Relaxed structures: TaWS2Te2

In TaWS2Te2, one Te atom in 12 (site 2 of 4) was replaced by As or Sb. All runs used one cell of 36 atoms, in which the atoms and the lattice relaxed.

TaWS2Te2 (P3m1), relaxed in rVV10:
{"group": "P3m1", "cell": {"a": 3.431, "c": 26.892}, "sites": [["S", "1b", "1/3", "2/3", 0.2002], ["S", "1b", "1/3", "2/3", 0.5559], ["S", "1b", "1/3", "2/3", 0.6687], ["S", "1c", "2/3", "1/3", 0.4443], ["Ta", "1b", "1/3", "2/3", 0.8653], ["Ta", "1c", "2/3", "1/3", 0.1447], ["Te", "1b", "1/3", "2/3", 0.0703], ["Te", "1c", "2/3", "1/3", 0.3181], ["Te", "1c", "2/3", "1/3", 0.7905], ["Te", "1c", "2/3", "1/3", 0.9402], ["W", "1b", "1/3", "2/3", 0.3897], ["W", "1c", "2/3", "1/3", 0.6122]]}

TaWS2Te2 (P3m1), relaxed in HSE06+D3(BJ):
{"group": "P3m1", "cell": {"a": 3.297, "c": 25.523}, "sites": [["S", "1b", "1/3", "2/3", 0.3274], ["S", "1b", "1/3", "2/3", 0.4452], ["S", "1b", "1/3", "2/3", 0.7998], ["S", "1c", "2/3", "1/3", 0.5548], ["Ta", "1b", "1/3", "2/3", 0.1316], ["Ta", "1c", "2/3", "1/3", 0.8583], ["Te", "1b", "1/3", "2/3", 0.936], ["Te", "1c", "2/3", "1/3", 0.0526], ["Te", "1c", "2/3", "1/3", 0.2096], ["Te", "1c", "2/3", "1/3", 0.6864], ["W", "1b", "1/3", "2/3", 0.6121], ["W", "1c", "2/3", "1/3", 0.3863]]}

As substituting for Te (site 2 of 4) in TaWS2Te2 (P3m1), 1 in 12, relaxed in r2SCAN+D3(BJ):
{"group": "P31m", "cell": {"a": 5.822, "c": 26.61}, "sites": [["As", "1a", 0, 0, 0.0743], ["S", "1a", 0, 0, 0.1994], ["S", "1a", 0, 0, 0.5565], ["S", "1a", 0, 0, 0.6693], ["S", "2b", "1/3", "2/3", 0.197], ["S", "2b", "1/3", "2/3", 0.5565], ["S", "2b", "1/3", "2/3", 0.6692], ["S", "3c", 0, 0.6668, 0.4431], ["Ta", "1a", 0, 0, 0.8672], ["Ta", "2b", "1/3", "2/3", 0.868], ["Ta", "3c", 0, 0.6734, 0.1417], ["Te", "2b", "1/3", "2/3", 0.0677], ["Te", "3c", 0, 0.6661, 0.7931], ["Te", "3c", 0, 0.6664, 0.3172], ["Te", "3c", 0, 0.6684, 0.9426], ["W", "1a", 0, 0, 0.3884], ["W", "2b", "1/3", "2/3", 0.3885], ["W", "3c", 0, "2/3", 0.6128]]}

As substituting for Te (site 2 of 4) in TaWS2Te2 (P3m1), 1 in 12, relaxed in rVV10:
{"group": "P31m", "cell": {"a": 5.908, "c": 26.858}, "sites": [["As", "1a", 0, 0, 0.0736], ["S", "1a", 0, 0, 0.2004], ["S", "1a", 0, 0, 0.5558], ["S", "1a", 0, 0, 0.6692], ["S", "2b", "1/3", "2/3", 0.1981], ["S", "2b", "1/3", "2/3", 0.5558], ["S", "2b", "1/3", "2/3", 0.6692], ["S", "3c", 0, 0.6668, 0.444], ["Ta", "1a", 0, 0, 0.8666], ["Ta", "2b", "1/3", "2/3", 0.8672], ["Ta", "3c", 0, 0.6737, 0.1426], ["Te", "2b", "1/3", "2/3", 0.0679], ["Te", "3c", 0, 0.6663, 0.7914], ["Te", "3c", 0, 0.6663, 0.317], ["Te", "3c", 0, 0.6682, 0.9428], ["W", "1a", 0, 0, 0.389], ["W", "2b", "1/3", "2/3", 0.3891], ["W", "3c", 0, 0.6667, 0.6124]]}

As substituting for Te (site 2 of 4) in TaWS2Te2 (P3m1), 1 in 12, relaxed in HSE06+D3(BJ):
{"group": "P31m", "cell": {"a": 5.678, "c": 25.489}, "sites": [["As", "1a", 0, 0, 0.0661], ["S", "1a", 0, 0, 0.1998], ["S", "1a", 0, 0, 0.555], ["S", "1a", 0, 0, 0.6734], ["S", "2b", "1/3", "2/3", 0.1981], ["S", "2b", "1/3", "2/3", 0.555], ["S", "2b", "1/3", "2/3", 0.6734], ["S", "3c", 0, 0.6667, 0.4451], ["Ta", "1a", 0, 0, 0.869], ["Ta", "2b", "1/3", "2/3", 0.8703], ["Ta", "3c", 0, 0.6732, 0.1393], ["Te", "2b", "1/3", "2/3", 0.0615], ["Te", "3c", 0, 0.6656, 0.7914], ["Te", "3c", 0, 0.6664, 0.3127], ["Te", "3c", 0, 0.67, 0.9499], ["W", "1a", 0, 0, 0.3874], ["W", "2b", "1/3", "2/3", 0.3875], ["W", "3c", 0, 0.6667, 0.6142]]}

Sb substituting for Te (site 2 of 4) in TaWS2Te2 (P3m1), 1 in 12, relaxed in r2SCAN+D3(BJ):
{"group": "P31m", "cell": {"a": 5.78, "c": 26.921}, "sites": [["S", "1a", 0, 0, 0.2019], ["S", "1a", 0, 0, 0.5565], ["S", "1a", 0, 0, 0.6684], ["S", "2b", "1/3", "2/3", 0.201], ["S", "2b", "1/3", "2/3", 0.5565], ["S", "2b", "1/3", "2/3", 0.6684], ["S", "3c", 0, 0.6667, 0.4442], ["Sb", "1a", 0, 0, 0.0614], ["Ta", "1a", 0, 0, 0.8656], ["Ta", "2b", "1/3", "2/3", 0.8649], ["Ta", "3c", 0, 0.673, 0.1461], ["Te", "2b", "1/3", "2/3", 0.0696], ["Te", "3c", 0, 0.6653, 0.9397], ["Te", "3c", 0, 0.6665, 0.319], ["Te", "3c", 0, 0.6674, 0.7907], ["W", "1a", 0, 0, 0.3897], ["W", "2b", "1/3", "2/3", 0.3897], ["W", "3c", 0, 0.6667, 0.6124]]}

Sb substituting for Te (site 2 of 4) in TaWS2Te2 (P3m1), 1 in 12, relaxed in rVV10:
{"group": "P31m", "cell": {"a": 5.877, "c": 27.177}, "sites": [["S", "1a", 0, 0, 0.2031], ["S", "1a", 0, 0, 0.5557], ["S", "1a", 0, 0, 0.6682], ["S", "2b", "1/3", "2/3", 0.202], ["S", "2b", "1/3", "2/3", 0.5557], ["S", "2b", "1/3", "2/3", 0.6682], ["S", "3c", 0, 0.6667, 0.4453], ["Sb", "1a", 0, 0, 0.0617], ["Ta", "1a", 0, 0, 0.8646], ["Ta", "2b", "1/3", "2/3", 0.8639], ["Ta", "3c", 0, 0.673, 0.147], ["Te", "2b", "1/3", "2/3", 0.0701], ["Te", "3c", 0, 0.6654, 0.9393], ["Te", "3c", 0, 0.6665, 0.3193], ["Te", "3c", 0, 0.6672, 0.789], ["W", "1a", 0, 0, 0.3906], ["W", "2b", "1/3", "2/3", 0.3906], ["W", "3c", 0, 0.6667, 0.6119]]}

Sb substituting for Te (site 2 of 4) in TaWS2Te2 (P3m1), 1 in 12, relaxed in HSE06+D3(BJ):
{"group": "P31m", "cell": {"a": 5.635, "c": 25.914}, "sites": [["S", "1a", 0, 0, 0.2048], ["S", "1a", 0, 0, 0.5546], ["S", "1a", 0, 0, 0.6717], ["S", "2b", "1/3", "2/3", 0.2042], ["S", "2b", "1/3", "2/3", 0.5546], ["S", "2b", "1/3", "2/3", 0.6717], ["S", "3c", 0, 0.6666, 0.4466], ["Sb", "1a", 0, 0, 0.0561], ["Ta", "1a", 0, 0, 0.8666], ["Ta", "2b", "1/3", "2/3", 0.8654], ["Ta", "3c", 0, 0.6717, 0.1457], ["Te", "2b", "1/3", "2/3", 0.0643], ["Te", "3c", 0, 0.6642, 0.9443], ["Te", "3c", 0, 0.6667, 0.3156], ["Te", "3c", 0, 0.6677, 0.7871], ["W", "1a", 0, 0, 0.3894], ["W", "2b", "1/3", "2/3", 0.3894], ["W", "3c", 0, 0.6667, 0.6132]]}
